Relaxed structures: Mg8S4Se3Te

One point defect at a time was put into Mg8S4Se3Te: S vacancy (site 3 of 4); S interstitial; Te interstitial. The perfect cell has 48 atoms. Its lattice was held, and the atoms relaxed.

A neutral S vacancy (site 3 of 4) in Mg8S4Se3Te (P3m1), 48-atom cell, relaxed in r2SCAN (VASP):
{"group": "P31m", "cell": {"a": 7.175, "c": 27.08}, "sites": [["Mg", "1a", 0, 0, 0.2654], ["Mg", "1a", 0, 0, 0.6125], ["Mg", "1a", 0, 0, 0.8915], ["Mg", "2b", "1/3", "2/3", 0.2538], ["Mg", "2b", "1/3", "2/3", 0.6131], ["Mg", "2b", "1/3", "2/3", 0.8912], ["Mg", "3c", 0, 0.3338, 0.0096], ["Mg", "3c", 0, 0.3354, 0.4839], ["Mg", "3c", 0, 0.667, 0.742], ["Mg", "3c", 0, 0.6704, 0.1386], ["Mg", "3c", 0, 0.6795, 0.3655], ["S", "1a", 0, 0, 0.9822], ["S", "2b", "1/3", "2/3", 0.3435], ["S", "2b", "1/3", "2/3", 0.9819], ["S", "3c", 0, 0.6709, 0.4563], ["S", "3c", 0, 0.6716, 0.2294], ["Se", "1a", 0, 0, 0.7081], ["Se", "2b", "1/3", "2/3", 0.7085], ["Se", "3c", 0, 0.3341, 0.5793], ["Se", "3c", 0, 0.3358, 0.1049], ["Te", "3c", 0, 0.667, 0.8453]]}

A neutral S vacancy (site 3 of 4) in Mg8S4Se3Te (P3m1), 48-atom cell, relaxed in PBE (VASP):
{"group": "P31m", "cell": {"a": 7.228, "c": 27.296}, "sites": [["Mg", "1a", 0, 0, 0.2659], ["Mg", "1a", 0, 0, 0.6124], ["Mg", "1a", 0, 0, 0.8916], ["Mg", "2b", "1/3", "2/3", 0.2539], ["Mg", "2b", "1/3", "2/3", 0.613], ["Mg", "2b", "1/3", "2/3", 0.8913], ["Mg", "3c", 0, 0.3338, 0.0095], ["Mg", "3c", 0, 0.3353, 0.4835], ["Mg", "3c", 0, 0.6671, 0.7421], ["Mg", "3c", 0, 0.6704, 0.1389], ["Mg", "3c", 0, 0.6787, 0.3652], ["S", "1a", 0, 0, 0.9823], ["S", "2b", "1/3", "2/3", 0.3434], ["S", "2b", "1/3", "2/3", 0.982], ["S", "3c", 0, 0.671, 0.456], ["S", "3c", 0, 0.6717, 0.2297], ["Se", "1a", 0, 0, 0.7081], ["Se", "2b", "1/3", "2/3", 0.7086], ["Se", "3c", 0, 0.3342, 0.579], ["Se", "3c", 0, 0.3358, 0.105], ["Te", "3c", 0, 0.667, 0.8454]]}

A neutral S interstitial in Mg8S4Se3Te (P3m1), 48-atom cell, relaxed in r2SCAN (VASP):
49
Lattice="0 7.1747 0 -6.2135 -3.5874 0 0 0 27.0802" pbc="T T T"
Mg -4.1 -0.52 0.332
Mg -2.063 3.085 0.284
Mg -0.026 6.655 0.332
Se -2.063 3.327 2.826
Se -4.117 -0.268 2.861
Se -0.008 6.907 2.861
Mg -6.207 -1.44 3.721
Mg -4.132 2.148 3.721
Mg -2.063 5.717 3.754
S -6.207 -1.27 6.142
S -4.132 2.317 6.142
S -2.063 5.899 6.167
Mg -6.199 1.133 6.877
Mg -2.063 1.136 6.876
Mg -4.14 4.72 6.877
S -4.14 -2.311 9.285
S -6.199 1.276 9.285
S -2.063 1.273 9.286
Mg -6.209 -1.104 9.99
Mg -2.063 -1.115 9.981
Mg -4.13 2.484 9.99
S -6.208 -0.961 12.411
S -2.063 -0.982 12.402
S -4.13 2.626 12.411
Mg -4.125 0.24 13.113
Mg 0 0.24 13.113
Mg -2.063 3.823 13.168
Se -4.1 0.435 15.642
Se -0.025 0.435 15.642
Se -2.063 4.032 15.722
Mg -4.185 -1.944 16.524
Mg -6.154 1.643 16.524
Mg -2.063 1.649 16.599
Se -4.313 -1.652 19.04
Se -6.026 1.935 19.04
Se -2.063 1.816 19.168
Mg -2.063 -0.661 19.767
Mg -4.005 3.209 20.127
Mg -0.121 3.209 20.127
S -2.063 4.664 21.449
Te -6.152 -1.926 22.747
Te -4.187 1.661 22.747
Te -2.063 5.197 23.771
Mg -2.063 0.784 24.135
Mg -5.944 0.307 24.284
Mg -4.395 3.895 24.284
S -2.063 0.7 26.599
S -6.15 0.65 26.702
S -4.189 4.238 26.702

A neutral S interstitial in Mg8S4Se3Te (P3m1), 48-atom cell, relaxed in PBE (VASP):
49
Lattice="0 7.2285 0 -6.2601 -3.6142 0 0 0 27.2958" pbc="T T T"
Mg -4.132 -0.501 0.327
Mg -2.078 3.125 0.279
Mg -0.024 6.728 0.327
Se -2.078 3.358 2.847
Se -4.148 -0.263 2.882
Se -0.008 6.965 2.882
Mg -6.254 -1.443 3.756
Mg -4.162 2.171 3.756
Mg -2.078 5.766 3.789
S -6.253 -1.281 6.196
S -4.163 2.333 6.196
S -2.078 5.941 6.22
Mg -6.245 1.14 6.933
Mg -2.078 1.143 6.932
Mg -4.171 4.754 6.933
S -4.171 -2.339 9.358
S -6.245 1.276 9.358
S -2.078 1.274 9.359
Mg -6.256 -1.122 10.067
Mg -2.078 -1.132 10.057
Mg -4.161 2.493 10.067
S -6.255 -0.982 12.506
S -2.078 -1.003 12.496
S -4.162 2.632 12.506
Mg -4.156 0.228 13.21
Mg -0.001 0.228 13.21
Mg -2.078 3.838 13.263
Se -4.129 0.422 15.764
Se -0.027 0.422 15.764
Se -2.078 4.046 15.842
Mg -4.217 -1.975 16.657
Mg -6.199 1.639 16.657
Mg -2.078 1.647 16.736
Se -4.35 -1.673 19.197
Se -6.066 1.941 19.197
Se -2.078 1.818 19.332
Mg -2.078 -0.681 19.925
Mg -4.03 3.231 20.298
Mg -0.126 3.231 20.298
S -2.078 4.689 21.615
Te -6.192 -1.917 22.932
Te -4.224 1.697 22.932
Te -2.078 5.257 23.953
Mg -2.078 0.821 24.325
Mg -5.99 0.329 24.484
Mg -4.426 3.944 24.484
S -2.078 0.723 26.806
S -6.2 0.677 26.915
S -4.217 4.292 26.915

A neutral Te interstitial in Mg8S4Se3Te (P3m1), 48-atom cell, relaxed in r2SCAN (VASP):
49
Lattice="0 7.1747 0 -6.2135 -3.5874 0 0 0 27.0802" pbc="T T T"
Mg -4.098 0.29 0.42
Mg -0.044 0.29 0.42
Mg -2.071 3.957 0.456
Se -4.127 0.156 2.961
Se -0.016 0.156 2.961
Se -2.071 3.776 2.989
Mg -6.21 -1.041 3.786
Mg -2.071 -1.031 3.845
Mg -4.146 2.547 3.786
S -6.211 -1.149 6.211
S -4.145 2.439 6.211
S -2.071 -1.147 6.257
Mg -4.15 -2.357 6.901
Mg -6.206 1.231 6.901
Mg -2.071 1.246 6.895
S -6.207 1.137 9.31
S -2.071 1.146 9.299
S -4.149 4.725 9.31
Mg -2.071 5.919 9.93
Mg -4.136 2.327 9.959
Mg -0.006 2.327 9.959
S -4.12 2.204 12.381
S -0.023 2.204 12.381
S -2.071 5.82 12.352
Mg -4.163 -0.207 13.035
Mg -6.193 3.381 13.035
Mg -2.071 3.44 13.06
Se -4.156 -0.425 15.568
Se -6.2 3.162 15.568
Se -2.071 3.329 15.605
Mg -2.071 0.867 16.163
Mg -6.146 0.786 16.527
Mg -4.21 4.374 16.527
Se -2.071 0.851 18.657
Se -6.112 0.613 19.096
Se -4.244 4.201 19.096
Mg -2.071 5.448 19.362
Mg -4.044 1.799 20.101
Mg -0.099 1.799 20.101
Te -2.071 -0.093 21.485
Te -4.135 2.866 22.916
Te -0.007 2.866 22.916
Te -2.071 -0.793 24.131
Mg -4.441 -2.089 24.387
Mg -5.915 1.498 24.387
Mg -2.071 1.912 24.419
S -4.208 -2.116 26.829
S -6.148 1.471 26.829
S -2.071 1.616 26.865

A neutral Te interstitial in Mg8S4Se3Te (P3m1), 48-atom cell, relaxed in PBE (VASP):
49
Lattice="0 7.2285 0 -6.2601 -3.6142 0 0 0 27.2958" pbc="T T T"
Mg -4.13 0.293 0.415
Mg -0.043 0.293 0.415
Mg -2.087 3.982 0.45
Se -4.158 0.154 2.98
Se -0.015 0.154 2.98
Se -2.087 3.8 3.007
Mg -6.256 -1.052 3.822
Mg -4.177 2.562 3.822
Mg -2.087 -1.043 3.878
S -6.258 -1.161 6.264
S -2.087 -1.16 6.308
S -4.176 2.453 6.264
Mg -4.18 -2.378 6.958
Mg -6.253 1.236 6.958
Mg -2.087 1.251 6.951
S -6.254 1.144 9.384
S -2.087 1.152 9.372
S -4.179 4.759 9.384
Mg -4.167 2.342 10.033
Mg -0.006 2.342 10.033
Mg -2.087 5.961 10.009
S -2.087 5.864 12.449
S -4.151 2.222 12.473
S -0.022 2.222 12.473
Mg -4.194 -0.207 13.132
Mg -6.239 3.407 13.132
Mg -2.087 3.464 13.158
Se -4.189 -0.424 15.69
Se -6.245 3.19 15.69
Se -2.087 3.355 15.727
Mg -2.087 0.874 16.296
Mg -6.194 0.796 16.664
Mg -4.239 4.41 16.664
Se -2.087 0.866 18.818
Se -6.161 0.622 19.255
Se -4.273 4.237 19.255
Mg -2.087 5.5 19.536
Mg -4.077 1.816 20.267
Mg -0.096 1.816 20.267
Te -2.087 -0.07 21.669
Te -4.164 2.887 23.094
Te -0.009 2.887 23.094
Te -2.087 -0.807 24.33
Mg -4.484 -2.107 24.582
Mg -5.95 1.507 24.582
Mg -2.087 1.92 24.609
S -4.237 -2.131 27.038
S -6.196 1.484 27.038
S -2.087 1.624 27.071
